Crystal record: Sm2CoZn4Sn (Cmcm)

The starting structure is that of Nd2Zn5Sn (Cmcm), with Nd replaced by Sm, and the Zn on one of its sites replaced by Co.

Method
VASP relaxed the atoms and the lattice in PBE, with PBE PAW potentials (Co, Zn, Sn_d, Sm_3), a 520 eV cutoff, Gaussian smearing of 0.1 eV and 6×6×3 k-points along the computed cell's own vectors. The spins are collinear and spin–orbit coupling is left out, so no moment has an orbital part. An atom's moment is the part within a sphere round it, so the atoms' moments needn't add up to the cell's. In a test, such moments on V to Ni lay typically 0.2 to 0.4 μB from measured ordered moments. In a test, a search of spin orders like the one below ended with antiparallel spins for three in four known antiferromagnets, and with parallel ones for seven in eight ferromagnets.

Computing times, on virtual CPUs of a shared Intel Xeon server
Method | k-points | Work | Runs | Total CPU time
PBE (VASP) | 6×6×3 | 1 cell of 16 atoms, relaxed | 4 | 4.6 h
A total includes any relaxation, mostly from another method's geometry, and further runs for band edges, spin states, other properties or references, whose cells and meshes can differ.

The 4f electrons of Sm are frozen in the core, as in Sm³⁺, so no computed moment includes theirs. By Hund's rules the free ion has 0.71 μB, from spin and orbit together, and a crystal's field can lower that. The PBE formation energy is against the pure elements, each relaxed by the same method, and has no fitted corrections. In a test on known compounds, such values lay typically 0.05 eV per atom from measured enthalpies, and over 0.18 in one case of ten. It doesn't show whether the crystal is stable against other compounds.

Structure
The crystal is orthorhombic, Cmcm (No. 63), with a = 4.413 Å, b = 16.048 Å, c = 9.038 Å. These and the sites are of the conventional cell, and the computed one has 16 atoms.

Element | Site | Position | Spin moment in PBE, without the 4f electrons of Sm (μB)
Co | 4c | 0, 0.6139, 1/4 | 0.84
Zn | 8f | 0, 0.1791, 0.1146 | 0.00
Zn | 8f | 0, 0.3469, 0.0132 | −0.01
Sn | 4c | 0, 0.4536, 1/4 | 0.00
Sm | 4c | 0, 0.2069, 3/4 | −0.01
Sm | 4a | 0, 0, 0 | −0.01

Results
Net spin moment of the 16-atom cell, without the 4f electrons of Sm: PBE gives 1.52 μB
Formation energy: PBE gives −0.348 eV/atom
Volume: PBE gives 20.00 Å³ per atom

In PBE the state given has parallel spins, and no gap or one of under 0.1 eV. Its spins started with sizes of 2.5 μB on Co. The crystal was first relaxed from a start with parallel spins, and one other pattern of signs was then tried at that geometry. The first state is the one given. The other had antiparallel spins that cancel, and lay within 1 meV per atom of Co of it, above or below. So small a difference leaves the true order open. The relaxation kept the symmetry of the atoms and their starting spins. Any distortions of under 0.02 Å were then averaged out.